Relaxed structures: In2PAs

In In2PAs, a fraction x of the In atoms was replaced by Ga. Every composition used one cell of 8 atoms with 4 of these sites, and the atoms and the lattice relaxed.

In3GaP2As2 (Pm), relaxed in PBEsol:
{"group": "Pm", "cell": {"a": 6.797, "b": 4.131, "c": 7.203, "beta": 90.12}, "sites": [["As", "1a", 0.6226, 0, 0.9104], ["As", "1b", 0.1217, 0.5, 0.1032], ["Ga", "1b", 0.9932, 0.5, 0.4232], ["In", "1a", 0.0071, 0, 0.9081], ["In", "1a", 0.491, 0, 0.571], ["In", "1b", 0.5068, 0.5, 0.0961], ["P", "1a", 0.113, 0, 0.5653], ["P", "1b", 0.6425, 0.5, 0.4226]]}

In3GaP2As2 (Pm), relaxed in r2SCAN:
{"group": "Pm", "cell": {"a": 6.825, "b": 4.147, "c": 7.23, "beta": 90.12}, "sites": [["As", "1a", 0.6223, 0, 0.9108], ["As", "1b", 0.1215, 0.5, 0.1031], ["Ga", "1b", 0.9934, 0.5, 0.4227], ["In", "1a", 0.0061, 0, 0.9091], ["In", "1a", 0.4921, 0, 0.5712], ["In", "1b", 0.5063, 0.5, 0.0954], ["P", "1a", 0.1133, 0, 0.5658], ["P", "1b", 0.6431, 0.5, 0.4218]]}

InGaPAs (Pm), relaxed in PBEsol:
{"group": "Pm", "cell": {"a": 6.685, "b": 4.053, "c": 7.055, "beta": 90.22}, "sites": [["As", "1a", 0.3588, 0, 0.8977], ["As", "1b", 0.8866, 0.5, 0.0733], ["Ga", "1a", 0.5067, 0, 0.5816], ["Ga", "1a", 0.9924, 0, 0.9047], ["In", "1b", 0.0086, 0.5, 0.428], ["In", "1b", 0.4952, 0.5, 0.0871], ["P", "1a", 0.8624, 0, 0.5941], ["P", "1b", 0.3912, 0.5, 0.4334]]}

InGaPAs (Pm), relaxed in r2SCAN:
{"group": "Pm", "cell": {"a": 6.71, "b": 4.064, "c": 7.082, "beta": 90.22}, "sites": [["As", "1a", 0.3588, 0, 0.8977], ["As", "1b", 0.8868, 0.5, 0.0729], ["Ga", "1a", 0.5064, 0, 0.5822], ["Ga", "1a", 0.9931, 0, 0.9047], ["In", "1b", 0.0081, 0.5, 0.4278], ["In", "1b", 0.4957, 0.5, 0.0866], ["P", "1a", 0.862, 0, 0.5949], ["P", "1b", 0.3911, 0.5, 0.4331]]}

InGa3P2As2 (Pm), relaxed in PBEsol:
{"group": "Pm", "cell": {"a": 6.574, "b": 3.988, "c": 6.901, "beta": 90.1}, "sites": [["As", "1a", 0.368, 0, 0.9149], ["As", "1b", 0.8668, 0.5, 0.0714], ["Ga", "1a", 0.5074, 0, 0.5812], ["Ga", "1a", 0.9935, 0, 0.9098], ["Ga", "1b", 0.4939, 0.5, 0.0869], ["In", "1b", 0.0096, 0.5, 0.4222], ["P", "1a", 0.8666, 0, 0.5948], ["P", "1b", 0.3962, 0.5, 0.4188]]}

InGa3P2As2 (Pm), relaxed in r2SCAN:
{"group": "Pm", "cell": {"a": 6.596, "b": 3.997, "c": 6.922, "beta": 90.1}, "sites": [["As", "1a", 0.3679, 0, 0.915], ["As", "1b", 0.8668, 0.5, 0.0712], ["Ga", "1a", 0.5075, 0, 0.5814], ["Ga", "1a", 0.9935, 0, 0.91], ["Ga", "1b", 0.4944, 0.5, 0.0864], ["In", "1b", 0.0093, 0.5, 0.4221], ["P", "1a", 0.8664, 0, 0.5955], ["P", "1b", 0.3963, 0.5, 0.4184]]}

Ga2PAs (Pmn21), relaxed in r2SCAN:
{"group": "Pmn2_1", "cell": {"a": 3.918, "b": 6.783, "c": 6.456}, "sites": [["As", "2a", 0, 0.0861, 0.6272], ["Ga", "2a", 0, 0.0911, 0.0058], ["Ga", "2a", 0, 0.4234, 0.4927], ["P", "2a", 0, 0.4202, 0.1233]]}
